Relaxed structures: CH4N2S

A uniaxial stress strained CH4N2S along [001]. Positive strain is tensile. The atoms and the rest of the lattice relaxed, so that the only stress is the imposed one.

CH4N2S (Pnma), relaxed in rVV10:
{"group": "Pnma", "cell": {"a": 7.413, "b": 8.49, "c": 5.363}, "sites": [["C", "4c", 0.0974, 0.25, 0.8358], ["H", "8d", 0.0913, 0.0087, 0.7883], ["H", "8d", 0.1825, 0.1175, 0.539], ["N", "8d", 0.1363, 0.1144, 0.7185], ["S", "4c", 0.0041, 0.25, 0.1309]]}

CH4N2S (Pnma), relaxed in r2SCAN+D3(BJ):
{"group": "Pnma", "cell": {"a": 7.383, "b": 8.435, "c": 5.368}, "sites": [["C", "4c", 0.0979, 0.25, 0.8342], ["H", "8d", 0.092, 0.0095, 0.7881], ["H", "8d", 0.1826, 0.1177, 0.5403], ["N", "8d", 0.1361, 0.1146, 0.7177], ["S", "4c", 0.0063, 0.25, 0.1268]]}

CH4N2S (Pnma), -1.2% uniaxial strain along [001], relaxed in rVV10:
{"group": "Pnma", "cell": {"a": 7.467, "b": 8.508, "c": 5.298}, "sites": [["C", "4c", 0.0985, 0.25, 0.8392], ["H", "8d", 0.0921, 0.0093, 0.79], ["H", "8d", 0.1853, 0.118, 0.5401], ["N", "8d", 0.1389, 0.1147, 0.7216], ["S", "4c", 0.0022, 0.25, 0.1354]]}

CH4N2S (Pnma), -1.2% uniaxial strain along [001], relaxed in r2SCAN+D3(BJ):
{"group": "Pnma", "cell": {"a": 7.433, "b": 8.448, "c": 5.303}, "sites": [["C", "4c", 0.0995, 0.25, 0.8373], ["H", "8d", 0.093, 0.01, 0.7896], ["H", "8d", 0.1848, 0.1181, 0.5406], ["N", "8d", 0.139, 0.1148, 0.7204], ["S", "4c", 0.0055, 0.25, 0.1315]]}

CH4N2S (Pnma), +1.2% uniaxial strain along [001], relaxed in rVV10:
{"group": "Pnma", "cell": {"a": 7.358, "b": 8.514, "c": 5.426}, "sites": [["C", "4c", 0.0945, 0.25, 0.8356], ["H", "8d", 0.0903, 0.009, 0.7894], ["H", "8d", 0.1837, 0.1179, 0.5439], ["N", "8d", 0.1335, 0.1148, 0.7194], ["S", "4c", 0.0004, 0.25, 0.1274]]}

CH4N2S (Pnma), +1.2% uniaxial strain along [001], relaxed in r2SCAN+D3(BJ):
{"group": "Pnma", "cell": {"a": 7.331, "b": 8.441, "c": 5.432}, "sites": [["C", "4c", 0.0962, 0.25, 0.8331], ["H", "8d", 0.0914, 0.0095, 0.7884], ["H", "8d", 0.1827, 0.1177, 0.5432], ["N", "8d", 0.1339, 0.1148, 0.7175], ["S", "4c", 0.0053, 0.25, 0.1232]]}

CH4N2S (Pnma), +2.4% uniaxial strain along [001], relaxed in rVV10:
{"group": "Pnma", "cell": {"a": 7.314, "b": 8.508, "c": 5.491}, "sites": [["C", "4c", 0.0922, 0.25, 0.8335], ["H", "8d", 0.0895, 0.0087, 0.789], ["H", "8d", 0.1834, 0.1177, 0.5459], ["N", "8d", 0.1305, 0.1148, 0.7182], ["S", "4c", 0.0009, 0.75, 0.8772]]}

CH4N2S (Pnma), +2.4% uniaxial strain along [001], relaxed in r2SCAN+D3(BJ):
{"group": "Pnma", "cell": {"a": 7.29, "b": 8.449, "c": 5.497}, "sites": [["C", "4c", 0.0932, 0.25, 0.8314], ["H", "8d", 0.0901, 0.0095, 0.7883], ["H", "8d", 0.1817, 0.1177, 0.5455], ["N", "8d", 0.1304, 0.115, 0.7166], ["S", "4c", 0.0029, 0.25, 0.1188]]}

CH4N2S (Pnma), +2.4% uniaxial strain along [001], other dimensions held, relaxed in rVV10:
{"group": "Pnma", "cell": {"a": 7.413, "b": 8.49, "c": 5.491}, "sites": [["C", "4c", 0.0937, 0.25, 0.8347], ["H", "8d", 0.0914, 0.0082, 0.79], ["H", "8d", 0.1889, 0.1174, 0.5501], ["N", "8d", 0.1333, 0.1145, 0.7205], ["S", "4c", 0.0024, 0.75, 0.8782]]}

CH4N2S (Pnma), +2.4% uniaxial strain along [001], other dimensions held, relaxed in r2SCAN+D3(BJ):
{"group": "Pnma", "cell": {"a": 7.38, "b": 8.433, "c": 5.497}, "sites": [["C", "4c", 0.0956, 0.25, 0.8337], ["H", "8d", 0.0921, 0.0092, 0.7899], ["H", "8d", 0.186, 0.1175, 0.5494], ["N", "8d", 0.134, 0.1147, 0.7198], ["S", "4c", 0.0032, 0.25, 0.1194]]}
